Relaxed structures: Co2Ni3Si10

Biaxial strain was applied to Co2Ni3Si10 in the (0001) plane. Positive strain is tensile. Indices refer to the conventional cell of the ordered crystal (R-3m). On the cubic axes of the simpler crystal in which Co and Ni aren't told apart, (0001) is of the type {111}. The atoms and the rest of the lattice relaxed, so that the only stress is the imposed one.

Co2Ni3Si10 (R-3m), -1.6% biaxial strain in the (0001) plane, relaxed in PBEsol (VASP):
{"group": "R-3m", "cell": {"a": 3.713, "c": 46.923}, "sites": [["Co", "6c", 0, 0, 0.2003], ["Ni", "3a", 0, 0, 0], ["Ni", "6c", 0, 0, 0.3997], ["Si", "6c", 0, 0, 0.0501], ["Si", "6c", 0, 0, 0.151], ["Si", "6c", 0, 0, 0.2481], ["Si", "6c", 0, 0, 0.3506], ["Si", "6c", 0, 0, 0.451]]}

Co2Ni3Si10 (R-3m), -0.8% biaxial strain in the (0001) plane, relaxed in PBEsol (VASP):
{"group": "R-3m", "cell": {"a": 3.743, "c": 46.669}, "sites": [["Co", "6c", 0, 0, 0.2003], ["Ni", "3a", 0, 0, 0], ["Ni", "6c", 0, 0, 0.3997], ["Si", "6c", 0, 0, 0.0504], ["Si", "6c", 0, 0, 0.1508], ["Si", "6c", 0, 0, 0.2483], ["Si", "6c", 0, 0, 0.3504], ["Si", "6c", 0, 0, 0.4512]]}

Co2Ni3Si10 (R-3m), +0.8% biaxial strain in the (0001) plane, relaxed in PBEsol (VASP):
{"group": "R-3m", "cell": {"a": 3.804, "c": 46.177}, "sites": [["Co", "6c", 0, 0, 0.2002], ["Ni", "3a", 0, 0, 0], ["Ni", "6c", 0, 0, 0.3998], ["Si", "6c", 0, 0, 0.0508], ["Si", "6c", 0, 0, 0.1503], ["Si", "6c", 0, 0, 0.2487], ["Si", "6c", 0, 0, 0.35], ["Si", "6c", 0, 0, 0.4517]]}

Co2Ni3Si10 (R-3m), +1.6% biaxial strain in the (0001) plane, relaxed in PBEsol (VASP):
{"group": "R-3m", "cell": {"a": 3.834, "c": 45.943}, "sites": [["Co", "6c", 0, 0, 0.2001], ["Ni", "3a", 0, 0, 0], ["Ni", "6c", 0, 0, 0.3999], ["Si", "6c", 0, 0, 0.051], ["Si", "6c", 0, 0, 0.15], ["Si", "6c", 0, 0, 0.2489], ["Si", "6c", 0, 0, 0.3498], ["Si", "6c", 0, 0, 0.452]]}

Co2Ni3Si10 (R-3m), +1.6% biaxial strain in the (0001) plane, other dimensions held, relaxed in PBEsol (VASP):
{"group": "R-3m", "cell": {"a": 3.834, "c": 46.425}, "sites": [["Co", "6c", 0, 0, 0.2001], ["Ni", "3a", 0, 0, 0], ["Ni", "6c", 0, 0, 0.3999], ["Si", "6c", 0, 0, 0.0509], ["Si", "6c", 0, 0, 0.1502], ["Si", "6c", 0, 0, 0.2487], ["Si", "6c", 0, 0, 0.35], ["Si", "6c", 0, 0, 0.4518]]}
